Computed properties of CaLaIrPt (Amm2)

This crystal was modelled from CaLaIrNi (Amm2) by replacing Ni by Pt.

PBEsol: plane-wave DFT (VASP), gave the structure
PET-OMat-S: machine-learned potential, relaxed for itself

Computing times, on virtual CPUs of a shared Intel Xeon server
Method | k-points | One run
PBEsol (VASP) | 9×10×10 | not given
r2SCAN (GPAW) | 9×10×10 | 15 min on 8 CPUs
HSE12s (VASP) | 5×6×6 | not given
HSE06 (Quantum ESPRESSO) | 5×6×6 | not given
PET-OMat-S | n/a | under 1 s on 1 CPU
One run is the wall time to compute the 4-atom cell from scratch, at fixed geometry with those k-points, plus any analysis of its bands, orbitals and charges, which differs between methods.

data_CaLaIrPt
_symmetry_space_group_name_H-M 'Amm2'
_symmetry_Int_Tables_number 38
_cell_length_a 4.175
_cell_length_b 3.984
_cell_length_c 10.927
_cell_angle_alpha 90
_cell_angle_beta 90
_cell_angle_gamma 90
loop_
_atom_site_label
_atom_site_fract_x
_atom_site_fract_y
_atom_site_fract_z
Ca1 0 0 0.001
Pt1 0.5 0 0.5628
La1 0.5 0 0.2862
Ir1 0 0 0.7209

Formation energy (eV/atom): PBEsol gives −0.686, PET-OMat-S gives −0.750
Volume per atom (Å³): PBEsol gives 22.72, PET-OMat-S gives 23.90
Bulk modulus (GPa): PET-OMat-S gives 72

It has no band gap in PBEsol.

At 0 K, PET-OMat-S finds no imaginary vibration in a supercell of 64 atoms.